Relaxed structures: BaNiOSe

A uniaxial stress strained BaNiOSe along [100]. Positive strain is tensile. Indices refer to the conventional cell of the ordered crystal (Cmcm). The atoms and the rest of the lattice relaxed, so that the only stress is the imposed one.

BaNiOSe (Cmcm), relaxed in PBE (VASP):
{"group": "Cmcm", "cell": {"a": 4.104, "b": 12.83, "c": 6.235}, "sites": [["Ba", "4c", 0, 0.3957, 0.25], ["Ni", "4c", 0, 0.0902, 0.25], ["O", "4a", 0, 0, 0], ["Se", "4c", 0, 0.3204, 0.75]]}

BaNiOSe (Cmcm), -1% uniaxial strain along [100], relaxed in PBE (VASP):
{"group": "Cmcm", "cell": {"a": 4.064, "b": 12.92, "c": 6.228}, "sites": [["Ba", "4c", 0, 0.3959, 0.25], ["Ni", "4c", 0, 0.0903, 0.25], ["O", "4a", 0, 0, 0], ["Se", "4c", 0, 0.3195, 0.75]]}

BaNiOSe (Cmcm), -0.5% uniaxial strain along [100], relaxed in PBE (VASP):
{"group": "Cmcm", "cell": {"a": 4.084, "b": 12.873, "c": 6.231}, "sites": [["Ba", "4c", 0, 0.3958, 0.25], ["Ni", "4c", 0, 0.0903, 0.25], ["O", "4a", 0, 0, 0], ["Se", "4c", 0, 0.32, 0.75]]}

BaNiOSe (Cmcm), +0.5% uniaxial strain along [100], relaxed in PBE (VASP):
{"group": "Cmcm", "cell": {"a": 4.125, "b": 12.783, "c": 6.237}, "sites": [["Ba", "4c", 0, 0.3955, 0.25], ["Ni", "4c", 0, 0.0902, 0.25], ["O", "4a", 0, 0, 0], ["Se", "4c", 0, 0.3208, 0.75]]}

BaNiOSe (Cmcm), +1% uniaxial strain along [100], relaxed in PBE (VASP):
{"group": "Cmcm", "cell": {"a": 4.146, "b": 12.74, "c": 6.239}, "sites": [["Ba", "4c", 0, 0.3954, 0.25], ["Ni", "4c", 0, 0.0902, 0.25], ["O", "4a", 0, 0, 0], ["Se", "4c", 0, 0.3212, 0.75]]}

BaNiOSe (Cmcm), +1% uniaxial strain along [100], other dimensions held, relaxed in PBE (VASP):
{"group": "Cmcm", "cell": {"a": 4.146, "b": 12.827, "c": 6.234}, "sites": [["Ba", "4c", 0, 0.3956, 0.25], ["Ni", "4c", 0, 0.09, 0.25], ["O", "4a", 0, 0, 0], ["Se", "4c", 0, 0.3215, 0.75]]}
